Relaxed structures: In

Hydrostatic pressure was applied to In. The atoms and the lattice relaxed at each pressure.

In (I4/mmm), at 2 GPa, relaxed in r2SCAN (VASP):
{"group": "I4/mmm", "cell": {"a": 3.312, "c": 4.592}, "sites": [["In", "2a", 0, 0, 0]]}

In (I4/mmm), at 4 GPa, relaxed in WC (SIESTA) (doubtful: it relaxed to a cell whose proportions differ from the given one's by over 8%):
{"group": "I4/mmm", "cell": {"a": 3.201, "c": 4.67}, "sites": [["In", "2a", 0, 0, 0]]}
